Relaxed structures: Mn2STe

A uniaxial stress strained Mn2STe along [001]. Positive strain is tensile. Indices refer to the conventional cell of the ordered crystal (C2/m). The atoms and the rest of the lattice relaxed, so that the only stress is the imposed one.

Mn2STe (P21/m), -0.8% uniaxial strain along [001], spin-polarized, relaxed in PBE (VASP):
{"group": "P2_1/m", "cell": {"a": 6.67, "b": 3.828, "c": 6.677, "beta": 109.92}, "sites": [["Mn", "2e", 0.2116, 0.75, 0.4785], ["Mn", "2e", 0.2119, 0.25, 0.9797], ["S", "2e", 0.0001, 0.75, 0.7502], ["Te", "2e", 0.4995, 0.25, 0.7498]]}

Mn2STe (P21/m), -1.6% uniaxial strain along [001], spin-polarized, relaxed in PBE (VASP):
{"group": "P2_1/m", "cell": {"a": 6.616, "b": 3.835, "c": 6.69, "beta": 109.81}, "sites": [["Mn", "2e", 0.2111, 0.75, 0.4788], ["Mn", "2e", 0.2114, 0.25, 0.98], ["S", "2e", 0.0001, 0.75, 0.7502], ["Te", "2e", 0.4995, 0.25, 0.7498]]}

Mn2STe (P21/m), -2.4% uniaxial strain along [001], spin-polarized, relaxed in PBE (VASP):
{"group": "P2_1/m", "cell": {"a": 6.562, "b": 3.841, "c": 6.703, "beta": 109.71}, "sites": [["Mn", "2e", 0.2106, 0.75, 0.4792], ["Mn", "2e", 0.2108, 0.25, 0.9801], ["S", "2e", 0.0001, 0.75, 0.7502], ["Te", "2e", 0.4996, 0.25, 0.7499]]}

Mn2STe (P21/m), -2.4% uniaxial strain along [001], other dimensions held, spin-polarized, relaxed in PBE (VASP):
{"group": "P2_1/m", "cell": {"a": 6.562, "b": 3.822, "c": 6.648, "beta": 109.61}, "sites": [["Mn", "2e", 0.2099, 0.75, 0.4792], ["Mn", "2e", 0.2102, 0.25, 0.9803], ["S", "2e", 0.0002, 0.75, 0.7502], ["Te", "2e", 0.4996, 0.25, 0.7498]]}
